Relaxed structures: SbSe26

A second Sb atom was put on Se sites at different distances from the first, in Sb-doped Se. All runs used one cell of 27 atoms, in which the atoms and the lattice relaxed.

SbSe26 (C2), relaxed in PBEsol (VASP):
{"group": "C2", "cell": {"a": 12.626, "b": 12.354, "c": 8.643, "beta": 91.46}, "sites": [["Sb", "2b", 0, 0.0091, 0.5], ["Se", "2b", 0, 0.3655, 0.5], ["Se", "2b", 0, 0.6988, 0.5], ["Se", "4c", 0.015, 0.3154, 0.8616], ["Se", "4c", 0.0151, 0.6526, 0.8628], ["Se", "4c", 0.02, 0.9872, 0.8266], ["Se", "4c", 0.1493, 0.486, 0.4753], ["Se", "4c", 0.1524, 0.8164, 0.4675], ["Se", "4c", 0.1568, 0.1517, 0.4701], ["Se", "4c", 0.1639, 0.5305, 0.8352], ["Se", "4c", 0.1672, 0.1997, 0.8328], ["Se", "4c", 0.1688, 0.8704, 0.8238], ["Se", "4c", 0.1794, 0.4877, 0.1996], ["Se", "4c", 0.1821, 0.821, 0.1899], ["Se", "4c", 0.1834, 0.1448, 0.1956]]}

Sb2Se25 (P1), close pair, relaxed in PBEsol (VASP):
27
Lattice="0.0005 7.0077 5.2425 -6.2619 3.4119 -5.1031 -6.2563 -3.4116 5.1081" pbc="T T T"
Se -5.287 3.458 -1.649
Se -2.611 2.834 0.005
Se -6.76 2.637 0.063
Se -4.636 6.152 0.063
Se -8.893 5.893 0.194
Se -11.231 2.446 0.361
Se -4.974 7.993 1.498
Se -8.766 0.861 1.711
Se -4.601 0.855 1.723
Se -2.634 4.547 1.665
Sb -0.808 1.148 1.835
Se -10.892 4.288 1.795
Se -6.697 4.337 1.798
Se -8.872 7.605 1.854
Se -2.962 0.085 3.283
Se -7.222 0.07 3.419
Se -9.32 3.514 3.483
Se -5.168 3.514 3.482
Se -1.039 3.515 3.48
Se -7.224 6.959 3.546
Se -2.964 6.943 3.679
Sb -0.81 5.882 5.126
Se -6.695 2.69 5.168
Se -4.601 6.174 5.241
Se -8.765 6.168 5.256
Se -6.758 4.391 6.903
Se -5.283 3.57 8.613

Sb2Se25 (C2), middle pair, relaxed in PBEsol (VASP):
{"group": "C2", "cell": {"a": 12.773, "b": 12.426, "c": 8.538, "beta": 91.88}, "sites": [["Sb", "2b", 0, 0.006, 0.5], ["Sb", "2b", 0, 0.6753, 0.5], ["Se", "2b", 0, 0.366, 0.5], ["Se", "4c", 0.0145, 0.3165, 0.8607], ["Se", "4c", 0.0196, 0.6553, 0.8302], ["Se", "4c", 0.0208, 0.9874, 0.829], ["Se", "4c", 0.1505, 0.4832, 0.4739], ["Se", "4c", 0.1551, 0.8189, 0.4688], ["Se", "4c", 0.1553, 0.1506, 0.4772], ["Se", "4c", 0.1645, 0.1996, 0.8334], ["Se", "4c", 0.1656, 0.5365, 0.8272], ["Se", "4c", 0.1701, 0.874, 0.8275], ["Se", "4c", 0.1794, 0.4911, 0.1921], ["Se", "4c", 0.1814, 0.148, 0.1993], ["Se", "4c", 0.1838, 0.8154, 0.1899]]}

Sb2Se25 (C2), far pair, relaxed in PBEsol (VASP):
{"group": "C2", "cell": {"a": 12.763, "b": 12.434, "c": 8.545, "beta": 91.88}, "sites": [["Sb", "2a", 0, 0.1172, 0], ["Sb", "2a", 0, 0.7862, 0], ["Se", "2a", 0, 0.4769, 0], ["Se", "4c", 0.0145, 0.4276, 0.3608], ["Se", "4c", 0.0196, 0.7665, 0.3298], ["Se", "4c", 0.0208, 0.0986, 0.3288], ["Se", "4c", 0.1506, 0.5941, 0.9739], ["Se", "4c", 0.1552, 0.9297, 0.9688], ["Se", "4c", 0.1555, 0.2616, 0.9773], ["Se", "4c", 0.1644, 0.3106, 0.3335], ["Se", "4c", 0.1656, 0.6478, 0.3272], ["Se", "4c", 0.17, 0.9854, 0.3277], ["Se", "4c", 0.1793, 0.6023, 0.6924], ["Se", "4c", 0.1813, 0.2591, 0.6997], ["Se", "4c", 0.1838, 0.9264, 0.6902]]}

Se (C2), relaxed in PBEsol (VASP):
{"group": "C2", "cell": {"a": 7.114, "b": 4.102, "c": 5.115, "beta": 90.03}, "sites": [["Se", "2a", 0, 0.7587, 0], ["Se", "4c", 0.1205, 0.1206, 0.6667]]}
